Computed properties of LiCaHGeO4 (P21)

LiCaHGeO4 was built from NaCaHSiO4 (P21) by replacing Na by Li, then replacing Si by Ge.

How was it computed?
We optimised the atoms and lattice with plane-wave PBEsol in VASP, keeping the symmetry. We then ran the hybrid PBE0@PBE (GPAW) on the result. For comparison we relaxed it with the machine-learned potential MACE-MPA-0+D3(BJ).

Computing times, on virtual CPUs of a shared server
Method | k-points | One run
PBEsol (VASP) | 5×4×5 | not given
rSCAN (VASP) | 5×4×5 | not given
PBE0@PBE (GPAW) | 3×2×3 | 2.5 min on 4 CPUs
MACE-MPA-0+D3(BJ) | n/a | under 1 s on 1 CPU
One run is the wall time to compute the 16-atom cell from scratch, at fixed geometry with those k-points, plus any analysis of its bands, orbitals and charges, which differs between methods.

The PBE0@PBE k-mesh misses a band edge, which was reached by a step of 0.09 eV along the PBEsol bands.

What does the calculation predict?
Method | Band gap (eV) | Formation energy (eV/atom) | Volume per atom (Å³) | Bulk modulus (GPa)
PBEsol | 3.90 | −2.156 | 11.32 | n/a
PBE0@PBE | 6.56 | n/a | n/a | n/a
MACE-MPA-0+D3(BJ) | n/a | −2.287 | 11.54 | 82

In PBEsol the gap is indirect; the valence edge is mainly O p.

What is known of its stability?
At 0 K, MACE-MPA-0+D3(BJ) finds no imaginary vibration in a supercell of 64 atoms.

Where are the atoms?
The crystal is monoclinic (P21). Its primitive cell in POSCAR format:
LiCaHGeO4
1.0
5.4146 0 0.1961
0 6.6765 0
-2.2619 0 4.9275
H O Li Ge Ca
2 8 2 2 2
Direct
0.98 0.0064 0.4829
0.02 0.5064 0.5171
0.3097 0.7615 0.1547
0.6903 0.2615 0.8453
0.7145 0.7617 0.7268
0.2855 0.2617 0.2732
0.7927 0.5406 0.308
0.2073 0.0406 0.692
0.791 0.9785 0.3074
0.209 0.4785 0.6926
0.3835 0.766 0.7933
0.6165 0.266 0.2067
0.6404 0.7558 0.3809
0.3596 0.2558 0.6191
0.9976 0.5124 0.0034
0.0024 0.0124 0.9966